Relaxed structures: Sb2Te3

In Sb2Te3, one Sb atom in 14 was replaced by Ga, Se or Pd. All runs used one cell of 35 atoms, in which the atoms and the lattice relaxed.

Ga substituting for Sb in Sb2Te3 (R-3m), 1 in 14, relaxed in r2SCAN+D3(BJ):
{"group": "R3", "cell": {"a": 11.26, "c": 30.892}, "sites": [["Ga", "3a", 0, 0, 0.5396], ["Sb", "3a", 0, 0, 0.7459], ["Sb", "9b", 0.0474, 0.8095, 0.4124], ["Sb", "9b", 0.0507, 0.8102, 0.207], ["Sb", "9b", 0.1411, 0.4284, 0.7462], ["Sb", "9b", 0.1419, 0.4265, 0.5405], ["Te", "3a", 0, 0, 0.1432], ["Te", "3a", 0, 0, 0.3567], ["Te", "3a", 0, 0, 0.929], ["Te", "9b", 0.0442, 0.8217, 0.5911], ["Te", "9b", 0.0445, 0.8068, 0.024], ["Te", "9b", 0.0491, 0.8104, 0.8094], ["Te", "9b", 0.1419, 0.4271, 0.3575], ["Te", "9b", 0.144, 0.4273, 0.929], ["Te", "9b", 0.1493, 0.4371, 0.1446]]}

Ga substituting for Sb in Sb2Te3 (R-3m), 1 in 14, relaxed in rVV10:
{"group": "R3", "cell": {"a": 11.553, "c": 30.681}, "sites": [["Ga", "3a", 0, 0, 0.975], ["Sb", "3a", 0, 0, 0.1725], ["Sb", "9b", 0.0467, 0.8087, 0.8388], ["Sb", "9b", 0.0511, 0.8108, 0.6369], ["Sb", "9b", 0.1386, 0.4281, 0.1733], ["Sb", "9b", 0.1416, 0.4269, 0.9704], ["Te", "3a", 0, 0, 0.3601], ["Te", "3a", 0, 0, 0.5718], ["Te", "3a", 0, 0, 0.7823], ["Te", "9b", 0.0443, 0.8068, 0.4494], ["Te", "9b", 0.0454, 0.8172, 0.0239], ["Te", "9b", 0.0495, 0.8108, 0.2378], ["Te", "9b", 0.1418, 0.4271, 0.783], ["Te", "9b", 0.1438, 0.4277, 0.3601], ["Te", "9b", 0.1482, 0.4358, 0.5726]]}

Ga substituting for Sb in Sb2Te3 (R-3m), 1 in 14, relaxed in HSE06+D3(BJ):
{"group": "R3", "cell": {"a": 11.036, "c": 29.969}, "sites": [["Ga", "3a", 0, 0, 0.5393], ["Sb", "3a", 0, 0, 0.7441], ["Sb", "9b", 0.0479, 0.8094, 0.4112], ["Sb", "9b", 0.0508, 0.8101, 0.2085], ["Sb", "9b", 0.1416, 0.4292, 0.7451], ["Sb", "9b", 0.1425, 0.4268, 0.542], ["Te", "3a", 0, 0, 0.1429], ["Te", "3a", 0, 0, 0.3542], ["Te", "3a", 0, 0, 0.9321], ["Te", "9b", 0.0439, 0.8066, 0.0211], ["Te", "9b", 0.0444, 0.8217, 0.594], ["Te", "9b", 0.0493, 0.8111, 0.8095], ["Te", "9b", 0.1407, 0.4264, 0.3545], ["Te", "9b", 0.1445, 0.4274, 0.9319], ["Te", "9b", 0.149, 0.4366, 0.1445]]}

Se substituting for Sb in Sb2Te3 (R-3m), 1 in 14, relaxed in r2SCAN+D3(BJ):
{"group": "R3", "cell": {"a": 11.305, "c": 31.006}, "sites": [["Sb", "3a", 0, 0, 0.1139], ["Sb", "9b", 0.0342, 0.2391, 0.7764], ["Sb", "9b", 0.0469, 0.2377, 0.9872], ["Sb", "9b", 0.1399, 0.7113, 0.1143], ["Sb", "9b", 0.1436, 0.7155, 0.3195], ["Se", "3a", 0, 0, 0.2729], ["Te", "3a", 0, 0, 0.5019], ["Te", "3a", 0, 0, 0.7154], ["Te", "3a", 0, 0, 0.9324], ["Te", "9b", 0.0463, 0.2374, 0.5981], ["Te", "9b", 0.0467, 0.2317, 0.382], ["Te", "9b", 0.0485, 0.2394, 0.1676], ["Te", "9b", 0.1232, 0.7203, 0.9269], ["Te", "9b", 0.1427, 0.713, 0.716], ["Te", "9b", 0.1452, 0.715, 0.4997]]}

Se substituting for Sb in Sb2Te3 (R-3m), 1 in 14, relaxed in rVV10:
{"group": "R3", "cell": {"a": 11.65, "c": 30.288}, "sites": [["Sb", "3a", 0, 0, 0.7427], ["Sb", "9b", 0.0441, 0.8066, 0.4083], ["Sb", "9b", 0.0507, 0.8124, 0.2071], ["Sb", "9b", 0.1297, 0.4258, 0.745], ["Sb", "9b", 0.1414, 0.4296, 0.5403], ["Se", "3a", 0, 0, 0.5659], ["Te", "3a", 0, 0, 0.1425], ["Te", "3a", 0, 0, 0.3523], ["Te", "3a", 0, 0, 0.9303], ["Te", "9b", 0.0458, 0.8081, 0.0193], ["Te", "9b", 0.0485, 0.8105, 0.8085], ["Te", "9b", 0.0495, 0.8024, 0.6008], ["Te", "9b", 0.143, 0.427, 0.3532], ["Te", "9b", 0.1431, 0.429, 0.9306], ["Te", "9b", 0.1458, 0.4318, 0.1425]]}

Se substituting for Sb in Sb2Te3 (R-3m), 1 in 14, relaxed in HSE06+D3(BJ):
{"group": "R3", "cell": {"a": 11.102, "c": 29.918}, "sites": [["Sb", "3a", 0, 0, 0.1707], ["Sb", "9b", 0.0445, 0.8061, 0.8364], ["Sb", "9b", 0.05, 0.8106, 0.6337], ["Sb", "9b", 0.1277, 0.4268, 0.1752], ["Sb", "9b", 0.1411, 0.429, 0.9667], ["Se", "3a", 0, 0, 0.0123], ["Te", "3a", 0, 0, 0.3567], ["Te", "3a", 0, 0, 0.5705], ["Te", "3a", 0, 0, 0.7803], ["Te", "9b", 0.046, 0.8088, 0.2361], ["Te", "9b", 0.0463, 0.8127, 0.4501], ["Te", "9b", 0.0535, 0.7894, 0.0281], ["Te", "9b", 0.1419, 0.4274, 0.7818], ["Te", "9b", 0.1426, 0.4297, 0.3572], ["Te", "9b", 0.1507, 0.4387, 0.5712]]}

Pd substituting for Sb in Sb2Te3 (R-3m), 1 in 14, relaxed in r2SCAN+D3(BJ):
{"group": "R3", "cell": {"a": 11.248, "c": 30.519}, "sites": [["Pd", "3a", 0, 0, 0.9629], ["Sb", "3a", 0, 0, 0.1738], ["Sb", "9b", 0.0482, 0.8091, 0.841], ["Sb", "9b", 0.0493, 0.8091, 0.6365], ["Sb", "9b", 0.14, 0.4281, 0.1745], ["Sb", "9b", 0.1426, 0.4267, 0.9704], ["Te", "3a", 0, 0, 0.3601], ["Te", "3a", 0, 0, 0.5706], ["Te", "3a", 0, 0, 0.7848], ["Te", "9b", 0.0421, 0.8055, 0.4515], ["Te", "9b", 0.0423, 0.8281, 0.018], ["Te", "9b", 0.0496, 0.8101, 0.238], ["Te", "9b", 0.1426, 0.4267, 0.3593], ["Te", "9b", 0.1433, 0.4274, 0.7846], ["Te", "9b", 0.1541, 0.4433, 0.5753]]}

Pd substituting for Sb in Sb2Te3 (R-3m), 1 in 14, relaxed in rVV10:
{"group": "R3", "cell": {"a": 11.555, "c": 30.292}, "sites": [["Pd", "3a", 0, 0, 0.4633], ["Sb", "3a", 0, 0, 0.2564], ["Sb", "9b", 0.0458, 0.2385, 0.923], ["Sb", "9b", 0.0494, 0.2401, 0.1233], ["Sb", "9b", 0.1426, 0.7159, 0.4572], ["Sb", "9b", 0.1428, 0.7154, 0.2556], ["Te", "3a", 0, 0, 0.0658], ["Te", "3a", 0, 0, 0.646], ["Te", "3a", 0, 0, 0.8578], ["Te", "9b", 0.0439, 0.221, 0.5192], ["Te", "9b", 0.0485, 0.2388, 0.3134], ["Te", "9b", 0.0491, 0.2396, 0.7334], ["Te", "9b", 0.1378, 0.7084, 0.6469], ["Te", "9b", 0.1443, 0.7171, 0.8573], ["Te", "9b", 0.161, 0.7092, 0.0742]]}
